Relaxed structures: CH3N3O2S

A uniaxial stress strained CH3N3O2S along [001]. Positive strain is tensile. The atoms and the rest of the lattice relaxed, so that the only stress is the imposed one.

CH3N3O2S (P-1), relaxed in HSE06+D3 (VASP):
{"group": "P-1", "cell": {"a": 5.679, "b": 5.941, "c": 7.617, "alpha": 70.83, "beta": 70.72, "gamma": 87.98}, "sites": [["C", "2i", 0.2227, 0.1704, 0.6297], ["H", "2i", 0.0879, 0.1852, 0.5532], ["H", "2i", 0.209, 0.9913, 0.7347], ["H", "2i", 0.4117, 0.2242, 0.5247], ["N", "2i", 0.3392, 0.1363, 0.1672], ["N", "2i", 0.3516, 0.2443, 0.0118], ["N", "2i", 0.3856, 0.3714, 0.8399], ["O", "2i", 0.0808, 0.7147, 0.0774], ["O", "2i", 0.1656, 0.6078, 0.6231], ["S", "2i", 0.1439, 0.3721, 0.7581]]}

CH3N3O2S (P-1), relaxed in r2SCAN+rVV10 (our DFT code):
{"group": "P-1", "cell": {"a": 5.57, "b": 5.897, "c": 7.398, "alpha": 72.8, "beta": 71.25, "gamma": 89.35}, "sites": [["C", "2i", 0.2223, 0.1674, 0.6259], ["H", "2i", 0.0836, 0.1799, 0.5485], ["H", "2i", 0.209, 0.9896, 0.7299], ["H", "2i", 0.414, 0.2236, 0.5191], ["N", "2i", 0.3462, 0.1216, 0.1724], ["N", "2i", 0.3607, 0.2376, 0.0175], ["N", "2i", 0.3966, 0.3734, 0.8466], ["O", "2i", 0.0849, 0.7189, 0.0673], ["O", "2i", 0.1655, 0.6071, 0.6285], ["S", "2i", 0.1434, 0.3703, 0.7629]]}

CH3N3O2S (P-1), +1% uniaxial strain along [001], relaxed in HSE06+D3 (VASP):
{"group": "P-1", "cell": {"a": 5.71, "b": 5.891, "c": 7.748, "alpha": 69.75, "beta": 69.84, "gamma": 86.78}, "sites": [["C", "2i", 0.2247, 0.1643, 0.6326], ["H", "2i", 0.0904, 0.1761, 0.5588], ["H", "2i", 0.2126, 0.9844, 0.7407], ["H", "2i", 0.4133, 0.2177, 0.5266], ["N", "2i", 0.3372, 0.1467, 0.159], ["N", "2i", 0.3495, 0.2513, 0.0036], ["N", "2i", 0.3836, 0.3753, 0.8313], ["O", "2i", 0.0816, 0.7112, 0.0821], ["O", "2i", 0.1643, 0.6108, 0.6141], ["S", "2i", 0.1433, 0.3735, 0.753]]}

CH3N3O2S (P-1), +1% uniaxial strain along [001], relaxed in rVV10 (our DFT code):
{"group": "P-1", "cell": {"a": 5.637, "b": 5.935, "c": 7.474, "alpha": 71.74, "beta": 71.08, "gamma": 89.14}, "sites": [["C", "2i", 0.2227, 0.1679, 0.6247], ["H", "2i", 0.0864, 0.1831, 0.5459], ["H", "2i", 0.2068, 0.9887, 0.7311], ["H", "2i", 0.4148, 0.2244, 0.5191], ["N", "2i", 0.3461, 0.1204, 0.1763], ["N", "2i", 0.3614, 0.2371, 0.0187], ["N", "2i", 0.399, 0.3738, 0.8452], ["O", "2i", 0.0869, 0.7187, 0.0678], ["O", "2i", 0.1683, 0.613, 0.6228], ["S", "2i", 0.1431, 0.372, 0.7606]]}

CH3N3O2S (P-1), +1% uniaxial strain along [001], relaxed in r2SCAN+D3(BJ) (our DFT code):
{"group": "P-1", "cell": {"a": 5.605, "b": 5.911, "c": 7.48, "alpha": 72.26, "beta": 70.93, "gamma": 88.8}, "sites": [["C", "2i", 0.2223, 0.1673, 0.6272], ["H", "2i", 0.0845, 0.1799, 0.551], ["H", "2i", 0.2096, 0.9899, 0.7314], ["H", "2i", 0.4128, 0.2228, 0.5206], ["N", "2i", 0.3449, 0.1265, 0.1695], ["N", "2i", 0.3589, 0.2397, 0.0146], ["N", "2i", 0.3948, 0.3725, 0.8436], ["O", "2i", 0.0843, 0.717, 0.07], ["O", "2i", 0.1659, 0.6075, 0.6263], ["S", "2i", 0.1434, 0.3708, 0.7612]]}

CH3N3O2S (P-1), +1% uniaxial strain along [001], relaxed in r2SCAN+rVV10 (our DFT code):
{"group": "P-1", "cell": {"a": 5.586, "b": 5.855, "c": 7.512, "alpha": 71.99, "beta": 70.19, "gamma": 88.02}, "sites": [["C", "2i", 0.224, 0.1623, 0.6275], ["H", "2i", 0.0849, 0.1731, 0.5531], ["H", "2i", 0.2126, 0.984, 0.7336], ["H", "2i", 0.4158, 0.2176, 0.5191], ["N", "2i", 0.3425, 0.1313, 0.1666], ["N", "2i", 0.3583, 0.2429, 0.0106], ["N", "2i", 0.3959, 0.374, 0.8383], ["O", "2i", 0.0864, 0.7151, 0.0709], ["O", "2i", 0.1647, 0.6091, 0.6214], ["S", "2i", 0.1429, 0.371, 0.7584]]}

CH3N3O2S (P-1), +2% uniaxial strain along [001], relaxed in HSE06+D3 (VASP):
{"group": "P-1", "cell": {"a": 5.711, "b": 5.874, "c": 7.824, "alpha": 69.3, "beta": 69.59, "gamma": 86.38}, "sites": [["C", "2i", 0.2247, 0.1628, 0.6346], ["H", "2i", 0.0899, 0.1738, 0.5624], ["H", "2i", 0.2135, 0.9824, 0.7432], ["H", "2i", 0.4133, 0.2163, 0.5285], ["N", "2i", 0.3375, 0.1503, 0.155], ["N", "2i", 0.3496, 0.2539, 0.0003], ["N", "2i", 0.3836, 0.3769, 0.8285], ["O", "2i", 0.0821, 0.7103, 0.0832], ["O", "2i", 0.1631, 0.6124, 0.6126], ["S", "2i", 0.1428, 0.3742, 0.752]]}

CH3N3O2S (P-1), +2% uniaxial strain along [001], relaxed in rVV10 (our DFT code):
{"group": "P-1", "cell": {"a": 5.64, "b": 5.914, "c": 7.548, "alpha": 71.36, "beta": 70.46, "gamma": 88.36}, "sites": [["C", "2i", 0.2241, 0.1655, 0.6257], ["H", "2i", 0.0878, 0.1802, 0.5484], ["H", "2i", 0.209, 0.9859, 0.7327], ["H", "2i", 0.4166, 0.2215, 0.5198], ["N", "2i", 0.3437, 0.1264, 0.173], ["N", "2i", 0.3599, 0.2402, 0.0151], ["N", "2i", 0.3986, 0.3736, 0.8411], ["O", "2i", 0.088, 0.7175, 0.0693], ["O", "2i", 0.1668, 0.6138, 0.6205], ["S", "2i", 0.1425, 0.3721, 0.7589]]}

CH3N3O2S (P-1), +2% uniaxial strain along [001], relaxed in r2SCAN+D3(BJ) (our DFT code):
{"group": "P-1", "cell": {"a": 5.614, "b": 5.886, "c": 7.554, "alpha": 71.77, "beta": 70.31, "gamma": 88.0}, "sites": [["C", "2i", 0.2234, 0.164, 0.6285], ["H", "2i", 0.0854, 0.1754, 0.5541], ["H", "2i", 0.2116, 0.9863, 0.734], ["H", "2i", 0.414, 0.2188, 0.5211], ["N", "2i", 0.3428, 0.1327, 0.1656], ["N", "2i", 0.3576, 0.2432, 0.0103], ["N", "2i", 0.3944, 0.3731, 0.8386], ["O", "2i", 0.0851, 0.7147, 0.0722], ["O", "2i", 0.1653, 0.6086, 0.6219], ["S", "2i", 0.1431, 0.3712, 0.7585]]}

CH3N3O2S (P-1), +2% uniaxial strain along [001], relaxed in r2SCAN+rVV10 (our DFT code):
{"group": "P-1", "cell": {"a": 5.595, "b": 5.83, "c": 7.586, "alpha": 71.44, "beta": 69.69, "gamma": 87.33}, "sites": [["C", "2i", 0.2245, 0.1595, 0.6289], ["H", "2i", 0.0852, 0.1693, 0.5563], ["H", "2i", 0.2141, 0.9807, 0.7362], ["H", "2i", 0.4163, 0.2144, 0.52], ["N", "2i", 0.341, 0.1373, 0.1628], ["N", "2i", 0.3573, 0.2463, 0.0065], ["N", "2i", 0.3956, 0.3747, 0.8336], ["O", "2i", 0.087, 0.7131, 0.073], ["O", "2i", 0.1642, 0.6107, 0.6174], ["S", "2i", 0.1427, 0.3716, 0.756]]}

CH3N3O2S (P-1), +3% uniaxial strain along [001], relaxed in HSE06+D3 (VASP):
{"group": "P-1", "cell": {"a": 5.715, "b": 5.854, "c": 7.901, "alpha": 68.83, "beta": 69.39, "gamma": 86.01}, "sites": [["C", "2i", 0.2253, 0.1608, 0.6368], ["H", "2i", 0.0906, 0.1705, 0.5657], ["H", "2i", 0.2149, 0.98, 0.7462], ["H", "2i", 0.4138, 0.2145, 0.5308], ["N", "2i", 0.3378, 0.1539, 0.1507], ["N", "2i", 0.3495, 0.2569, 0.9967], ["N", "2i", 0.383, 0.3796, 0.8255], ["O", "2i", 0.0823, 0.7093, 0.085], ["O", "2i", 0.1619, 0.614, 0.61], ["S", "2i", 0.1424, 0.3751, 0.7506]]}

CH3N3O2S (P-1), +3% uniaxial strain along [001], relaxed in rVV10 (our DFT code):
{"group": "P-1", "cell": {"a": 5.648, "b": 5.891, "c": 7.623, "alpha": 70.85, "beta": 69.93, "gamma": 87.63}, "sites": [["C", "2i", 0.2252, 0.1625, 0.6271], ["H", "2i", 0.0891, 0.1765, 0.5511], ["H", "2i", 0.2106, 0.9825, 0.7353], ["H", "2i", 0.418, 0.2179, 0.5209], ["N", "2i", 0.342, 0.1323, 0.1692], ["N", "2i", 0.3586, 0.2435, 0.0111], ["N", "2i", 0.398, 0.3744, 0.8366], ["O", "2i", 0.0888, 0.7156, 0.0714], ["O", "2i", 0.166, 0.615, 0.6166], ["S", "2i", 0.1422, 0.3725, 0.7565]]}

CH3N3O2S (P-1), +3% uniaxial strain along [001], relaxed in r2SCAN+D3(BJ) (our DFT code):
{"group": "P-1", "cell": {"a": 5.626, "b": 5.859, "c": 7.629, "alpha": 71.19, "beta": 69.79, "gamma": 87.27}, "sites": [["C", "2i", 0.2247, 0.1607, 0.6299], ["H", "2i", 0.0869, 0.1707, 0.557], ["H", "2i", 0.2138, 0.9826, 0.7369], ["H", "2i", 0.4153, 0.2151, 0.5222], ["N", "2i", 0.3412, 0.1386, 0.1613], ["N", "2i", 0.3563, 0.2469, 0.0059], ["N", "2i", 0.3935, 0.3747, 0.8337], ["O", "2i", 0.0859, 0.7125, 0.075], ["O", "2i", 0.1647, 0.6101, 0.6171], ["S", "2i", 0.1428, 0.372, 0.7556]]}

CH3N3O2S (P-1), +3% uniaxial strain along [001], relaxed in r2SCAN+rVV10 (our DFT code):
{"group": "P-1", "cell": {"a": 5.607, "b": 5.804, "c": 7.661, "alpha": 70.83, "beta": 69.29, "gamma": 86.73}, "sites": [["C", "2i", 0.2256, 0.1563, 0.6306], ["H", "2i", 0.0864, 0.1645, 0.5595], ["H", "2i", 0.2162, 0.9771, 0.7392], ["H", "2i", 0.4172, 0.2114, 0.5213], ["N", "2i", 0.3402, 0.1426, 0.1586], ["N", "2i", 0.3561, 0.2498, 0.0025], ["N", "2i", 0.3944, 0.3767, 0.8294], ["O", "2i", 0.0879, 0.7115, 0.0756], ["O", "2i", 0.1634, 0.6122, 0.6128], ["S", "2i", 0.1421, 0.3722, 0.7534]]}

CH3N3O2S (P-1), +3% uniaxial strain along [001], other dimensions held, relaxed in HSE06+D3 (VASP):
{"group": "P-1", "cell": {"a": 5.723, "b": 5.927, "c": 7.901, "alpha": 69.67, "beta": 69.72, "gamma": 86.93}, "sites": [["C", "2i", 0.2219, 0.1655, 0.6354], ["H", "2i", 0.0869, 0.1769, 0.5642], ["H", "2i", 0.2102, 0.9865, 0.7416], ["H", "2i", 0.4101, 0.219, 0.5302], ["N", "2i", 0.3384, 0.1531, 0.1508], ["N", "2i", 0.3504, 0.2549, 0.998], ["N", "2i", 0.3844, 0.3757, 0.8281], ["O", "2i", 0.081, 0.7111, 0.083], ["O", "2i", 0.1633, 0.6095, 0.6168], ["S", "2i", 0.1426, 0.3736, 0.7535]]}

CH3N3O2S (P-1), +3% uniaxial strain along [001], other dimensions held, relaxed in rVV10 (our DFT code):
{"group": "P-1", "cell": {"a": 5.65, "b": 5.975, "c": 7.622, "alpha": 71.61, "beta": 71.32, "gamma": 89.61}, "sites": [["C", "2i", 0.2192, 0.1707, 0.6279], ["H", "2i", 0.0825, 0.1863, 0.551], ["H", "2i", 0.2035, 0.9917, 0.7315], ["H", "2i", 0.4106, 0.2282, 0.5238], ["N", "2i", 0.3463, 0.1255, 0.1712], ["N", "2i", 0.3614, 0.2389, 0.0158], ["N", "2i", 0.3994, 0.3722, 0.8444], ["O", "2i", 0.0861, 0.7201, 0.0686], ["O", "2i", 0.168, 0.6121, 0.6278], ["S", "2i", 0.1425, 0.3717, 0.7625]]}

CH3N3O2S (P-1), +3% uniaxial strain along [001], other dimensions held, relaxed in r2SCAN+D3(BJ) (our DFT code):
{"group": "P-1", "cell": {"a": 5.614, "b": 5.955, "c": 7.628, "alpha": 72.21, "beta": 71.24, "gamma": 89.42}, "sites": [["C", "2i", 0.2184, 0.1706, 0.6306], ["H", "2i", 0.0799, 0.1834, 0.5564], ["H", "2i", 0.2058, 0.9934, 0.7318], ["H", "2i", 0.4082, 0.2272, 0.5256], ["N", "2i", 0.3454, 0.1306, 0.1643], ["N", "2i", 0.3591, 0.2412, 0.0119], ["N", "2i", 0.3953, 0.3714, 0.8434], ["O", "2i", 0.0836, 0.7185, 0.0704], ["O", "2i", 0.1656, 0.6064, 0.6319], ["S", "2i", 0.1426, 0.3706, 0.7635]]}

CH3N3O2S (P-1), +3% uniaxial strain along [001], other dimensions held, relaxed in r2SCAN+rVV10 (our DFT code):
{"group": "P-1", "cell": {"a": 5.595, "b": 5.897, "c": 7.661, "alpha": 71.99, "beta": 70.23, "gamma": 88.42}, "sites": [["C", "2i", 0.2202, 0.1641, 0.6306], ["H", "2i", 0.0801, 0.175, 0.5586], ["H", "2i", 0.2089, 0.9865, 0.734], ["H", "2i", 0.4114, 0.22, 0.5232], ["N", "2i", 0.3432, 0.1373, 0.16], ["N", "2i", 0.3588, 0.2453, 0.0064], ["N", "2i", 0.3968, 0.3726, 0.8363], ["O", "2i", 0.086, 0.7159, 0.0715], ["O", "2i", 0.1644, 0.6074, 0.6257], ["S", "2i", 0.1423, 0.3705, 0.7599]]}
